Relaxed structures: HgZnSTe

In HgZnSTe at 2 GPa, every Zn atom was replaced by Cd or Pb. Each began in the structure of HgZnSTe, and the atoms and the lattice relaxed at 2 GPa within its symmetry.

HgZnSTe (R3m), at 2 GPa, relaxed in r2SCAN (VASP):
{"group": "R3m", "cell": {"a": 4.218, "c": 20.478}, "sites": [["Hg", "3a", 0, 0, 0.9942], ["S", "3a", 0, 0, 0.619], ["Te", "3a", 0, 0, 0.1296], ["Zn", "3a", 0, 0, 0.5072]]}

HgZnSTe (R3m), at 2 GPa, relaxed in PBE+D3(BJ) (VASP):
{"group": "R3m", "cell": {"a": 4.202, "c": 20.419}, "sites": [["Hg", "3a", 0, 0, 0.994], ["S", "3a", 0, 0, 0.6193], ["Te", "3a", 0, 0, 0.1295], ["Zn", "3a", 0, 0, 0.5072]]}

HgZnSTe (R3m), at 2 GPa, relaxed in LDA (CP2K):
{"group": "R3m", "cell": {"a": 4.156, "c": 20.158}, "sites": [["Hg", "3a", 0, 0, 0.9934], ["S", "3a", 0, 0, 0.6197], ["Te", "3a", 0, 0, 0.1296], ["Zn", "3a", 0, 0, 0.5073]]}

HgCdSTe (R3m), at 2 GPa, relaxed in r2SCAN (VASP):
{"group": "R3m", "cell": {"a": 4.361, "c": 21.383}, "sites": [["Cd", "3a", 0, 0, 0.4914], ["Hg", "3a", 0, 0, 0.0074], ["S", "3a", 0, 0, 0.3743], ["Te", "3a", 0, 0, 0.8768]]}

HgCdSTe (R3m), at 2 GPa, relaxed in PBE (Quantum ESPRESSO):
{"group": "R3m", "cell": {"a": 4.397, "c": 21.613}, "sites": [["Cd", "3a", 0, 0, 0.5088], ["Hg", "3a", 0, 0, 0.9924], ["S", "3a", 0, 0, 0.6255], ["Te", "3a", 0, 0, 0.1232]]}

HgCdSTe (R3m), at 2 GPa, relaxed in PBE+D3(BJ) (VASP):
{"group": "R3m", "cell": {"a": 4.335, "c": 21.336}, "sites": [["Cd", "3a", 0, 0, 0.491], ["Hg", "3a", 0, 0, 0.0077], ["S", "3a", 0, 0, 0.3741], ["Te", "3a", 0, 0, 0.8771]]}

HgCdSTe (R3m), at 2 GPa, relaxed in LDA (CP2K):
{"group": "R3m", "cell": {"a": 4.285, "c": 21.088}, "sites": [["Cd", "3a", 0, 0, 0.491], ["Hg", "3a", 0, 0, 0.0082], ["S", "3a", 0, 0, 0.3737], ["Te", "3a", 0, 0, 0.8772]]}

HgPbSTe (R3m), at 2 GPa, relaxed in r2SCAN (VASP):
{"group": "R3m", "cell": {"a": 4.233, "c": 25.464}, "sites": [["Hg", "3a", 0, 0, 0.9935], ["Pb", "3a", 0, 0, 0.5108], ["S", "3a", 0, 0, 0.6361], ["Te", "3a", 0, 0, 0.1096]]}

HgPbSTe (R3m), at 2 GPa, relaxed in PBE (Quantum ESPRESSO):
{"group": "R3m", "cell": {"a": 4.275, "c": 25.497}, "sites": [["Hg", "3a", 0, 0, 0.9932], ["Pb", "3a", 0, 0, 0.5111], ["S", "3a", 0, 0, 0.6356], ["Te", "3a", 0, 0, 0.1101]]}

HgPbSTe (R3m), at 2 GPa, relaxed in PBE+D3(BJ) (VASP):
{"group": "R3m", "cell": {"a": 4.223, "c": 25.38}, "sites": [["Hg", "3a", 0, 0, 0.9942], ["Pb", "3a", 0, 0, 0.5113], ["S", "3a", 0, 0, 0.6357], ["Te", "3a", 0, 0, 0.1088]]}

HgPbSTe (R3m), at 2 GPa, relaxed in LDA (CP2K):
{"group": "R3m", "cell": {"a": 4.144, "c": 24.884}, "sites": [["Hg", "3a", 0, 0, 0.0061], ["Pb", "3a", 0, 0, 0.4886], ["S", "3a", 0, 0, 0.365], ["Te", "3a", 0, 0, 0.8903]]}
